Trigonal ScTi2B6 from first principles

This crystal was built from TiB2 (P6/mmm) by replacing 33.3% of the Ti by Sc in an ordered pattern.

The geometry is from PBEsol (VASP, 520 eV cutoff) under symmetry constraints. Values from the machine-learned potential PET-OMAD-S follow a separate relaxation.

Computing times, on virtual CPUs of a shared server
Method | k-points | One run
PBEsol (VASP) | 8×8×8 | not given
r2SCAN (Quantum ESPRESSO) | 8×8×8 | 7.9 min on 2 CPUs
PET-OMAD-S | n/a | under 1 s on 1 CPU
One run is the wall time to compute the 9-atom cell from scratch, at fixed geometry with those k-points, plus any analysis of its bands, orbitals and charges, which differs between methods.

The thermal expansion is from quasi-harmonic theory to first order, for the perfect crystal. Against 85 measured crystals, PBEsol's mean coefficient was typically 8% off in insulators and 12% in metals, mostly too low, and one time in ten a quarter off or more. The phonons were computed in supercells, with k-meshes of their own and a smearing of 0.3 eV. The learned potential's expansion is only a rough guide: typically 10% off PBEsol's, and at times a third or more. A metal's electrons add a small part, which the learned potential leaves out. The heat capacity is that of harmonic phonons and any free electrons at the static lattice, with the work of expansion. Against 97 measured crystals, PBEsol's heat capacity was typically 1.5% off, and one time in ten 5% or more.

data_ScTi2B6
_symmetry_space_group_name_H-M 'R-3m'
_symmetry_Int_Tables_number 166
_cell_length_a 5.287
_cell_length_b 5.287
_cell_length_c 9.851
_cell_angle_alpha 90
_cell_angle_beta 90
_cell_angle_gamma 120
loop_
_atom_site_label
_atom_site_fract_x
_atom_site_fract_y
_atom_site_fract_z
B1 0 0.3313 0.5
Sc1 0 0 0
Ti1 0 0 0.3335

Formation energy (eV/atom): PBEsol gives −1.036, PET-OMAD-S gives −1.052
Volume per atom (Å³): PBEsol gives 8.83, PET-OMAD-S gives 8.82
Mean linear thermal expansion coefficient at 300 K (10⁻⁶/K): PBEsol gives 4.97, PET-OMAD-S gives 5.66
Heat capacity at constant pressure at 300 K (J/(K·mol of atoms)): PBEsol gives 15.1, PET-OMAD-S gives 15.3

It has no band gap in PBEsol, and the states at the Fermi level are mainly Ti d.

At 0 K, PBEsol finds no imaginary vibration at the zone centre. Its PBEsol energy of mixing from TiB2 and ScB2 in the P6/mmm structure is +10 meV/atom.